Relaxed structures: MoMn5Ir2

Biaxial strain was applied to MoMn5Ir2 in the (010) plane. Positive strain is tensile. Indices refer to the conventional cell of the ordered crystal (Amm2). On the hexagonal axes of the simpler crystal in which Mn and Mo aren't told apart, (010) is of the type {11-20}. The atoms and the rest of the lattice relaxed, so that the only stress is the imposed one.

MoMn5Ir2 (Amm2), -1.6% biaxial strain in the (010) plane, relaxed in PBEsol (GPAW):
{"group": "Amm2", "cell": {"a": 4.027, "b": 5.287, "c": 8.852}, "sites": [["Ir", "2a", 0, 0, 0.334], ["Ir", "2b", 0.5, 0, 0.6586], ["Mn", "2b", 0.5, 0, 0.1545], ["Mn", "4d", 0, 0.2344, 0.083], ["Mn", "4e", 0.5, 0.2443, 0.9232], ["Mo", "2a", 0, 0, 0.8404]]}

MoMn5Ir2 (Amm2), -0.8% biaxial strain in the (010) plane, relaxed in PBEsol (GPAW):
{"group": "Amm2", "cell": {"a": 4.06, "b": 5.25, "c": 8.924}, "sites": [["Ir", "2a", 0, 0, 0.333], ["Ir", "2b", 0.5, 0, 0.6596], ["Mn", "2b", 0.5, 0, 0.1547], ["Mn", "4d", 0, 0.2348, 0.0823], ["Mn", "4e", 0.5, 0.2445, 0.9242], ["Mo", "2a", 0, 0, 0.8397]]}

MoMn5Ir2 (Amm2), +0.8% biaxial strain in the (010) plane, relaxed in PBEsol (GPAW):
{"group": "Amm2", "cell": {"a": 4.125, "b": 5.189, "c": 9.068}, "sites": [["Ir", "2a", 0, 0, 0.3315], ["Ir", "2b", 0.5, 0, 0.6613], ["Mn", "2b", 0.5, 0, 0.1547], ["Mn", "4d", 0, 0.2353, 0.0811], ["Mn", "4e", 0.5, 0.2453, 0.9259], ["Mo", "2a", 0, 0, 0.8385]]}

MoMn5Ir2 (Amm2), +1.6% biaxial strain in the (010) plane, relaxed in PBEsol (GPAW):
{"group": "Amm2", "cell": {"a": 4.158, "b": 5.163, "c": 9.14}, "sites": [["Ir", "2a", 0, 0, 0.3309], ["Ir", "2b", 0.5, 0, 0.6619], ["Mn", "2b", 0.5, 0, 0.1545], ["Mn", "4d", 0, 0.2353, 0.0806], ["Mn", "4e", 0.5, 0.2454, 0.9267], ["Mo", "2a", 0, 0, 0.8381]]}

MoMn5Ir2 (Amm2), +1.6% biaxial strain in the (010) plane, other dimensions held, relaxed in PBEsol (GPAW):
{"group": "Amm2", "cell": {"a": 4.158, "b": 5.218, "c": 9.14}, "sites": [["Ir", "2a", 0, 0, 0.3314], ["Ir", "2b", 0.5, 0, 0.6613], ["Mn", "2b", 0.5, 0, 0.1541], ["Mn", "4d", 0, 0.2344, 0.081], ["Mn", "4e", 0.5, 0.245, 0.9264], ["Mo", "2a", 0, 0, 0.8384]]}
